Relaxed structures: Sc2In3AlN6

Hydrostatic pressure was applied to Sc2In3AlN6. The atoms and the lattice relaxed at each pressure.

Sc2In3AlN6 (Pmm2), at 2 GPa, relaxed in PBEsol (VASP):
{"group": "Pmm2", "cell": {"a": 3.163, "b": 4.527, "c": 9.522}, "sites": [["Al", "1d", 0.5, 0.5, 0.8296], ["In", "1a", 0, 0, 0.9932], ["In", "1d", 0.5, 0.5, 0.163], ["In", "1d", 0.5, 0.5, 0.5072], ["N", "1b", 0, 0.5, 0.3347], ["N", "1b", 0, 0.5, 0.6884], ["N", "1b", 0, 0.5, 0.9786], ["N", "1c", 0.5, 0, 0.1697], ["N", "1c", 0.5, 0, 0.5014], ["N", "1c", 0.5, 0, 0.8257], ["Sc", "1a", 0, 0, 0.3353], ["Sc", "1a", 0, 0, 0.673]]}

Sc2In3AlN6 (Pmm2), at 4 GPa, relaxed in PBEsol (VASP):
{"group": "Pmm2", "cell": {"a": 3.153, "b": 4.512, "c": 9.493}, "sites": [["Al", "1d", 0.5, 0.5, 0.8297], ["In", "1a", 0, 0, 0.9932], ["In", "1d", 0.5, 0.5, 0.163], ["In", "1d", 0.5, 0.5, 0.5073], ["N", "1b", 0, 0.5, 0.3347], ["N", "1b", 0, 0.5, 0.6885], ["N", "1b", 0, 0.5, 0.9787], ["N", "1c", 0.5, 0, 0.1697], ["N", "1c", 0.5, 0, 0.5014], ["N", "1c", 0.5, 0, 0.8257], ["Sc", "1a", 0, 0, 0.3353], ["Sc", "1a", 0, 0, 0.6729]]}

Sc2In3AlN6 (Pmm2), at 8 GPa, relaxed in PBEsol (VASP):
{"group": "Pmm2", "cell": {"a": 3.135, "b": 4.483, "c": 9.439}, "sites": [["Al", "1d", 0.5, 0.5, 0.8298], ["In", "1a", 0, 0, 0.9932], ["In", "1d", 0.5, 0.5, 0.163], ["In", "1d", 0.5, 0.5, 0.5075], ["N", "1b", 0, 0.5, 0.3347], ["N", "1b", 0, 0.5, 0.6885], ["N", "1b", 0, 0.5, 0.9787], ["N", "1c", 0.5, 0, 0.1696], ["N", "1c", 0.5, 0, 0.5014], ["N", "1c", 0.5, 0, 0.8257], ["Sc", "1a", 0, 0, 0.3352], ["Sc", "1a", 0, 0, 0.6726]]}
